Crystal record: Ga6Se5S (Cm)

Ga6Se5S was modelled from In6Se5S (Cm; itself made from InSe by substitution) by replacing In by Ga.

PBE+D3(BJ): plane-wave DFT (our DFT code), gave the structure
HSE06@PBE: hybrid DFT (GPAW), at the PBE+D3(BJ) geometry
PET-OMat-S+D3(BJ): machine-learned potential, relaxed for itself

Computing times, on virtual CPUs of a shared Intel Xeon (Granite Rapids) server
Method | k-points | One run
PBE+D3(BJ) (our DFT code) | 6×6×6 | 3.8 min on 4 CPUs
r2SCAN+D4 (our DFT code) | 6×6×6 | 4.3 min on 2 CPUs
HSE06@PBE (GPAW) | 4×4×4 | not given
PET-OMat-S+D3(BJ) | n/a | under 1 s on 1 CPU
One run is the wall time to compute the 12-atom cell from scratch, at fixed geometry with those k-points, plus any analysis of its bands, orbitals and charges, which differs between methods.

The formation energy's elemental references include the S8 molecule.

The crystal is monoclinic (Cm). Its primitive cell in POSCAR format:
Ga6Se5S
1.0
0 -3.746 0
7.9697 1.873 0.0007
1.2972 1.873 9.6291
S Se Ga
1 5 6
Direct
0.7582 0.4556 0.0608
0.8298 0.8672 0.7925
0.1019 0.475 0.7288
0.1626 0.866 0.4593
0.4312 0.4737 0.3887
0.4933 0.8614 0.1253
0.1467 0.3245 0.9689
0.0073 0.0146 0
0.4785 0.3263 0.6306
0.341 0.0172 0.6647
0.8081 0.3236 0.2927
0.6721 0.0143 0.3299

Property | Method and value
Band gap (eV) | PBE+D3(BJ) gives 0.93, HSE06@PBE gives 1.66
Formation energy (eV/atom) | PBE+D3(BJ) gives −0.587, PET-OMat-S+D3(BJ) gives −0.582
Volume per atom (Å³) | PBE+D3(BJ) gives 23.96, PET-OMat-S+D3(BJ) gives 23.97
Bulk modulus (GPa) | PET-OMat-S+D3(BJ) gives 32
Harmonic-mean electron mass (m_e) | PBE+D3(BJ) gives 0.124

In PBE+D3(BJ) the gap is direct.

At 0 K, PET-OMat-S+D3(BJ) finds no imaginary vibration in a supercell of 24 atoms.